Relaxed structures: Cs2GeBr6

One point defect at a time was put into Cs2GeBr6: Ge vacancy; Br-on-Ge antisite. The perfect cell has 36 atoms. Its lattice was held, and the atoms relaxed.

Cs2GeBr6 (Fm-3m), relaxed in r2SCAN:
{"group": "Fm-3m", "cell": {"a": 10.834}, "sites": [["Br", "24e", 0, 0, 0.2312], ["Cs", "8c", 0.25, 0.25, 0.25], ["Ge", "4a", 0, 0, 0]]}

Cs2GeBr6 (Fm-3m), relaxed in PBEsol:
{"group": "Fm-3m", "cell": {"a": 10.651}, "sites": [["Br", "24e", 0, 0, 0.2342], ["Cs", "8c", 0.25, 0.25, 0.25], ["Ge", "4a", 0, 0, 0]]}

Cs2GeBr6 (Fm-3m), relaxed in r2SCAN+rVV10:
{"group": "Fm-3m", "cell": {"a": 10.622}, "sites": [["Br", "24e", 0, 0, 0.2354], ["Cs", "8c", 0.25, 0.25, 0.25], ["Ge", "4a", 0, 0, 0]]}

A neutral Ge vacancy in Cs2GeBr6 (Fm-3m), 36-atom cell, relaxed in r2SCAN:
35
Lattice="0 -10.8336 0 -10.8336 0 0 0 0 -10.8336" pbc="T T T"
Br 0 -10.175 -8.949
Br -5.417 -5.283 -8.426
Cs -7.882 -2.492 -8.407
Cs -2.952 -2.492 -8.407
Cs -7.975 -8.047 -8.268
Cs -2.859 -8.047 -8.268
Br -5.417 -10.649 -7.951
Br 0 -5.21 -7.965
Br 0 -0.99 -7.159
Br 0 -7.947 -5.581
Br -5.417 -2.41 -5.565
Br -7.934 -10.693 -5.481
Ge -5.417 -10.677 -5.482
Br -2.899 -10.693 -5.481
Br -5.417 -8.143 -5.456
Ge 0 -5.508 -5.496
Br -8.37 -5.367 -5.5
Br -2.463 -5.367 -5.5
Br 0 -2.8 -5.164
Br -5.417 -10.732 -3.028
Br 0 -5.466 -3.001
Cs -7.884 -2.609 -2.83
Cs -2.95 -2.609 -2.83
Cs -8.001 -8.13 -2.704
Cs -2.833 -8.13 -2.704
Br -5.417 -5.384 -2.656
Br 0 -0.442 -2.095
Br 0 -2.191 -0.614
Br -5.417 -2.868 -0.179
Br -7.686 -10.693 -0.14
Br -3.147 -10.693 -0.14
Br -5.417 -7.777 -0.088
Br -7.988 -5.315 -0.124
Ge -5.417 -5.332 -0.123
Br -2.846 -5.315 -0.124

A neutral Ge vacancy in Cs2GeBr6 (Fm-3m), 36-atom cell, relaxed in PBEsol:
35
Lattice="0 -10.6512 0 -10.6512 0 0 0 0 -10.6512" pbc="T T T"
Br 0 -10.026 -8.851
Cs -7.738 -2.455 -8.259
Cs -2.913 -2.455 -8.259
Br -5.326 -5.196 -8.246
Cs -7.848 -7.913 -8.131
Cs -2.803 -7.913 -8.131
Br -5.326 -10.465 -7.855
Br 0 -5.102 -7.878
Br 0 -0.997 -7.023
Br 0 -7.843 -5.504
Br -5.326 -2.397 -5.469
Br -7.837 -10.506 -5.389
Ge -5.326 -10.491 -5.388
Br -2.814 -10.506 -5.389
Br -5.326 -7.961 -5.373
Ge 0 -5.411 -5.419
Br -8.195 -5.269 -5.421
Br -2.456 -5.269 -5.421
Br 0 -2.732 -5.044
Br -5.326 -10.54 -2.938
Br 0 -5.364 -2.932
Cs -7.744 -2.559 -2.776
Cs -2.907 -2.559 -2.776
Cs -7.848 -7.967 -2.68
Cs -2.803 -7.967 -2.68
Br -5.326 -5.284 -2.649
Br 0 -0.47 -1.991
Br 0 -2.254 -0.549
Br -5.326 -2.774 -0.173
Br -7.5 -10.513 -0.141
Br -3.151 -10.513 -0.141
Br -5.326 -7.682 -0.091
Br -7.891 -5.22 -0.122
Ge -5.326 -5.235 -0.118
Br -2.76 -5.22 -0.122

A neutral Ge vacancy in Cs2GeBr6 (Fm-3m), 36-atom cell, relaxed in r2SCAN+rVV10:
35
Lattice="0 -10.6221 0 -10.6221 0 0 0 0 -10.6221" pbc="T T T"
Br 0 -9.557 -9.128
Br -5.311 -5.227 -8.18
Cs -7.764 -2.554 -8.145
Cs -2.858 -2.554 -8.145
Cs -7.763 -7.899 -8.004
Cs -2.859 -7.899 -8.004
Br 0 -5.218 -7.932
Br -5.311 -10.517 -7.763
Br 0 -0.631 -7.437
Ge 0 -5.327 -5.455
Br 0 -7.785 -5.402
Br -8.16 -5.217 -5.432
Br -2.462 -5.217 -5.432
Br 0 -2.6 -5.411
Br -5.311 -2.467 -5.39
Br -7.841 -10.535 -5.31
Ge -5.311 -10.53 -5.308
Br -2.781 -10.535 -5.31
Br -5.311 -7.991 -5.273
Br 0 -5.156 -2.968
Br -5.311 -10.571 -2.873
Cs -7.782 -2.614 -2.755
Cs -2.841 -2.614 -2.755
Cs -7.914 -7.996 -2.607
Cs -2.708 -7.996 -2.607
Br -5.311 -5.324 -2.627
Br 0 -0.415 -2.141
Br 0 -2.039 -0.511
Br -7.488 -10.567 -0.069
Br -3.134 -10.567 -0.069
Br -5.311 -7.707 -0.063
Br -7.892 -5.261 -0.091
Ge -5.311 -5.27 -0.101
Br -2.73 -5.261 -0.091
Br -5.311 -2.826 -0.134

A neutral Br-on-Ge antisite in Cs2GeBr6 (Fm-3m), 36-atom cell, spin-polarized, relaxed in r2SCAN:
{"group": "P4/mmm", "cell": {"a": 10.834, "c": 10.834}, "sites": [["Br", "1b", 0, 0, 0.5], ["Br", "2g", 0, 0, 0.2161], ["Br", "2h", 0.5, 0.5, 0.2694], ["Br", "4i", 0, 0.5, 0.2333], ["Br", "4l", 0, 0.2718, 0], ["Br", "4m", 0, 0.2373, 0.5], ["Br", "4n", 0.2321, 0.5, 0], ["Br", "4o", 0.2683, 0.5, 0.5], ["Cs", "8r", 0.249, 0.249, 0.2459], ["Ge", "1d", 0.5, 0.5, 0.5], ["Ge", "2f", 0, 0.5, 0]]}

A neutral Br-on-Ge antisite in Cs2GeBr6 (Fm-3m), 36-atom cell, spin-polarized, relaxed in PBEsol:
{"group": "P4/mmm", "cell": {"a": 10.651, "c": 10.651}, "sites": [["Br", "1b", 0, 0, 0.5], ["Br", "2g", 0, 0, 0.2162], ["Br", "2h", 0.5, 0.5, 0.2664], ["Br", "4i", 0, 0.5, 0.2364], ["Br", "4l", 0, 0.2682, 0], ["Br", "4m", 0, 0.2397, 0.5], ["Br", "4n", 0.2351, 0.5, 0], ["Br", "4o", 0.2652, 0.5, 0.5], ["Cs", "8r", 0.2488, 0.2488, 0.2458], ["Ge", "1d", 0.5, 0.5, 0.5], ["Ge", "2f", 0, 0.5, 0]]}

A neutral Br-on-Ge antisite in Cs2GeBr6 (Fm-3m), 36-atom cell, spin-polarized, relaxed in r2SCAN+rVV10:
{"group": "P4/mmm", "cell": {"a": 10.622, "c": 10.622}, "sites": [["Br", "1b", 0, 0, 0.5], ["Br", "2g", 0, 0, 0.2142], ["Br", "2h", 0.5, 0.5, 0.2653], ["Br", "4i", 0, 0.5, 0.2378], ["Br", "4l", 0, 0.2681, 0], ["Br", "4m", 0, 0.2418, 0.5], ["Br", "4n", 0.2364, 0.5, 0], ["Br", "4o", 0.2641, 0.5, 0.5], ["Cs", "8r", 0.2491, 0.2491, 0.2468], ["Ge", "1d", 0.5, 0.5, 0.5], ["Ge", "2f", 0, 0.5, 0]]}

A neutral Br-on-Ge antisite in Cs2GeBr6 (Fm-3m), 36-atom cell, spin-polarized, relaxed in HSE06:
{"group": "P4/mmm", "cell": {"a": 10.996, "c": 10.996}, "sites": [["Br", "1b", 0, 0, 0.5], ["Br", "2g", 0, 0, 0.2224], ["Br", "2h", 0.5, 0.5, 0.2739], ["Br", "4i", 0, 0.5, 0.2279], ["Br", "4l", 0, 0.2759, 0], ["Br", "4m", 0, 0.2308, 0.5], ["Br", "4n", 0.2272, 0.5, 0], ["Br", "4o", 0.2732, 0.5, 0.5], ["Cs", "8r", 0.2489, 0.2489, 0.2448], ["Ge", "1d", 0.5, 0.5, 0.5], ["Ge", "2f", 0, 0.5, 0]]}
